Relaxed structures: CsO3Cl

Biaxial strain was applied to CsO3Cl in the (100) plane. Positive strain is tensile. Indices refer to the conventional cell of the ordered crystal (Pmn21). The atoms and the rest of the lattice relaxed, so that the only stress is the imposed one.

CsO3Cl (Pmn21), +1.5% biaxial strain in the (100) plane, relaxed in PBE (VASP):
{"group": "Pmn2_1", "cell": {"a": 6.483, "b": 4.78, "c": 7.003}, "sites": [["Cl", "2a", 0, 0.445, 0.969], ["Cs", "2a", 0, 0.0124, 0.4989], ["O", "2a", 0, 0.1427, 0.0326], ["O", "4b", 0.187, 0.4835, 0.8432]]}

CsO3Cl (Pmn21), +3% biaxial strain in the (100) plane, relaxed in PBE (VASP):
{"group": "Pmn2_1", "cell": {"a": 6.415, "b": 4.851, "c": 7.106}, "sites": [["Cl", "2a", 0, 0.433, 0.9689], ["Cs", "2a", 0, 0.0317, 0.4928], ["O", "2a", 0, 0.1371, 0.0362], ["O", "4b", 0.1891, 0.4666, 0.8445]]}

CsO3Cl (Pmn21), +4.5% biaxial strain in the (100) plane, relaxed in PBE (VASP):
{"group": "Pmn2_1", "cell": {"a": 6.35, "b": 4.921, "c": 7.21}, "sites": [["Cl", "2a", 0, 0.4194, 0.9688], ["Cs", "2a", 0, 0.0525, 0.4864], ["O", "2a", 0, 0.13, 0.0398], ["O", "4b", 0.1912, 0.4485, 0.846]]}

CsO3Cl (Pmn21), +4.5% biaxial strain in the (100) plane, other dimensions held, relaxed in PBE (VASP):
{"group": "Pmn2_1", "cell": {"a": 6.554, "b": 4.921, "c": 7.21}, "sites": [["Cl", "2a", 0, 0.4188, 0.9688], ["Cs", "2a", 0, 0.0488, 0.4852], ["O", "2a", 0, 0.1302, 0.0413], ["O", "4b", 0.1854, 0.4468, 0.8459]]}
